RuW3C2N2 (P3m1)

RuW3C2N2 was derived from CrMo3C2N2 (P3m1; itself made from MoN by substitution) by replacing Mo by W, then replacing Cr by Ru.

The geometry is from r2SCAN (our DFT code, 500 eV cutoff) under symmetry constraints. Values from the hybrid HSE06 (our DFT code), PBEsol (our DFT code) and the machine-learned potential PET-OMat-S follow a separate relaxation.

Computing times, on virtual CPUs of a shared AMD EPYC server
Method | k-points | One run
r2SCAN (our DFT code) | 16×16×4 | 77 s on 1 CPU
r2SCAN (VASP) | 16×16×4 | not given
PBEsol (our DFT code) | 16×16×4 | 58 s on 1 CPU
OFR2 (VASP) | 16×16×4 | not given
rSCAN (VASP) | 16×16×4 | not given
HSE06 (our DFT code) | 13×13×3 | 73 s on 6 CPUs
RPA@PBEsol (VASP) | n/a | not given
PET-OMat-S | n/a | under 1 s on 1 CPU
PBEsol+DMFT (w2dynamics) | 20×20×4 | not given
One run is the wall time to compute the 8-atom cell from scratch, at fixed geometry with those k-points, plus any analysis of its bands, orbitals and charges, which differs between methods. The RPA's time for a cell covers about twenty starts of its program, on the primitive cell and several k-meshes, which count as one run. DMFT's k-points and times are for primitive cells, which can have fewer atoms, and one run covers its bands and all the iterations of its loop.

A machine-learned potential finds that this structure, once disturbed, distorts and gains at least 91 meV per atom. The formation energy's elemental references include diamond-cubic C. HSE06 tends to make a metal's bands too wide and its moments too large, so a GGA is often nearer to measurement. The density of states is a broadened average over interpolated bands, and can be 20% or more from the value at the Fermi level itself.

Method | Formation energy (eV/atom) | Volume per atom (Å³) | Density of states at E_F (states/eV per atom)
r2SCAN | 0.004 | 10.39 | 0.46
HSE06 | 0.093 | 10.25 | 0.34
PBEsol | −0.060 | 10.20 | 0.51
PET-OMat-S | 0.006 | 10.55 | n/a

It has no band gap in r2SCAN, and the states at the Fermi level are mainly W d and Ru d. It has none in HSE06 either. Dynamical mean-field theory (PBEsol+DMFT in w2dynamics; U = 4.8 eV and J = 0.62 eV on Ru d; a static U of 6 eV on N p) describes the paramagnet at 600 K. Such results depend on U and J, and some true Mott insulators stay metals. The paramagnet is a Fermi liquid. It has a mass enhancement of 1.1 and no large unscreened d moment.

At 0 K, PET-OMat-S finds it unstable, with imaginary vibration at the zone centre (down to 72i cm⁻¹). The RPA's numerical error is about 5 meV per atom in a crystal with a clear gap and 15 in one without, or at times three times that, so it doesn't resolve smaller differences. In RPA@PBEsol (VASP), at the r2SCAN geometry and so with some strain energy, this crystal's formation energy from the elements is 0.071 eV/atom.

data_RuW3C2N2
_symmetry_space_group_name_H-M 'P3m1'
_symmetry_Int_Tables_number 156
_cell_length_a 2.887
_cell_length_b 2.887
_cell_length_c 11.515
_cell_angle_alpha 90
_cell_angle_beta 90
_cell_angle_gamma 120
loop_
_atom_site_label
_atom_site_fract_x
_atom_site_fract_y
_atom_site_fract_z
C1 0.6667 0.3333 0.8705
C2 0.3333 0.6667 0.1289
N1 0.3333 0.6667 0.3947
N2 0.6667 0.3333 0.6315
Ru1 0 0 0.2319
W1 0 0 0.7494
W2 0 0 0.4974
W3 0 0 0.9958